Relaxed structures: Ni3InBi

One point defect at a time was put into Ni3InBi: In vacancy; Ni-on-In antisite; Bi vacancy. The perfect cell has 30 atoms. Its lattice was held, and the atoms relaxed.

Ni3InBi (P-6m2), relaxed in PBE (VASP):
{"group": "P-6m2", "cell": {"a": 4.321, "c": 5.208}, "sites": [["Bi", "1f", "2/3", "1/3", 0.5], ["In", "1a", 0, 0, 0], ["Ni", "1b", 0, 0, 0.5], ["Ni", "2h", "1/3", "2/3", 0.2471]]}

A neutral In vacancy in Ni3InBi (P-6m2), 30-atom cell, relaxed in PBE (VASP):
{"group": "P-62m", "cell": {"a": 7.484, "c": 10.415}, "sites": [["Bi", "6i", 0, 0.6736, 0.2267], ["In", "1b", 0, 0, 0.5], ["In", "2c", "1/3", "2/3", 0], ["In", "2d", "1/3", "2/3", 0.5], ["Ni", "2e", 0, 0, 0.258], ["Ni", "4h", "1/3", "2/3", 0.2559], ["Ni", "6i", 0, 0.3366, 0.3759], ["Ni", "6i", 0, 0.3482, 0.1236]]}

A neutral Ni-on-In antisite in Ni3InBi (P-6m2), 30-atom cell, spin-polarized, relaxed in PBE (VASP):
{"group": "P-62m", "cell": {"a": 7.484, "c": 10.415}, "sites": [["Bi", "6i", 0, 0.6669, 0.2396], ["In", "1b", 0, 0, 0.5], ["In", "2c", "1/3", "2/3", 0], ["In", "2d", "1/3", "2/3", 0.5], ["Ni", "1a", 0, 0, 0], ["Ni", "2e", 0, 0, 0.2426], ["Ni", "4h", "1/3", "2/3", 0.2513], ["Ni", "6i", 0, 0.3201, 0.1189], ["Ni", "6i", 0, 0.3326, 0.3756]]}

A neutral Bi vacancy in Ni3InBi (P-6m2), 30-atom cell, relaxed in PBE (VASP):
{"group": "P-62m", "cell": {"a": 7.484, "c": 10.415}, "sites": [["Bi", "1a", 0, 0, 0], ["Bi", "2c", "1/3", "2/3", 0], ["Bi", "2d", "1/3", "2/3", 0.5], ["In", "6i", 0, 0.3283, 0.2591], ["Ni", "3f", 0, 0.3329, 0], ["Ni", "3g", 0, 0.1872, 0.5], ["Ni", "6i", 0, 0.663, 0.1289], ["Ni", "6i", 0, 0.6689, 0.3758]]}
